Relaxed structures: BAs

In BAs, every As atom was replaced by N or P. Each began in the structure of BAs, and the atoms and the lattice relaxed within its symmetry.

BP (P63mc), held on the lattice of BAs, relaxed in PBEsol (VASP):
{"group": "P6_3mc", "cell": {"a": 3.361, "c": 5.565}, "sites": [["B", "2b", "1/3", "2/3", 0.3751], ["P", "2b", "1/3", "2/3", 0.9999]]}
